Relaxed structures: HfMnIrRh

Films of HfMnIrRh with (110) faces were cut to different thicknesses. Each has the bulk's composition, and bare surfaces. The in-plane lattice was held at the bulk's, and all atoms relaxed.

The (110) surface of HfMnIrRh (F-43m), 4.4 Å film, spin-polarized, relaxed in PBEsol:
8
Lattice="6.2624 0 0 0 4.4282 0 0 0 15.2141" pbc="T T F"
Hf 3.104 2.214 6.427
Mn 0.019 2.214 6.506
Ir 1.467 0 6.686
Rh 4.804 0 6.652
Ir 4.598 2.214 8.528
Rh 1.672 2.214 8.562
Mn 3.15 0 8.708
Hf 6.235 0 8.787

The (110) surface of HfMnIrRh (F-43m), 6.6 Å film, spin-polarized, relaxed in PBEsol:
12
Lattice="6.2624 0 0 0 4.4282 0 0 0 17.4282" pbc="T T F"
Mn 0.025 2.214 6.445
Hf 3.12 2.214 6.484
Ir 1.562 0 6.64
Rh 4.698 0 6.64
Mn 3.118 0 8.714
Hf 6.253 0 8.714
Rh 1.62 2.214 8.714
Ir 4.641 2.214 8.714
Ir 1.562 0 10.789
Rh 4.698 0 10.788
Hf 3.12 2.214 10.944
Mn 0.025 2.214 10.983

The (110) surface of HfMnIrRh (F-43m), 8.9 Å film, spin-polarized, relaxed in PBEsol:
16
Lattice="6.2624 0 0 0 4.4282 0 0 0 19.6423" pbc="T T F"
Mn 0.028 2.214 6.423
Hf 3.119 2.214 6.437
Ir 1.537 0 6.669
Rh 4.729 0 6.663
Mn 3.125 0 8.704
Rh 1.584 2.214 8.675
Ir 4.67 2.214 8.653
Hf 6.257 0 8.766
Hf 3.126 2.214 10.877
Mn 6.256 2.214 10.938
Ir 1.539 0 10.99
Rh 4.715 0 10.967
Rh 1.598 2.214 12.979
Ir 4.668 2.214 12.973
Mn 3.159 0 13.22
Hf 6.25 0 13.206
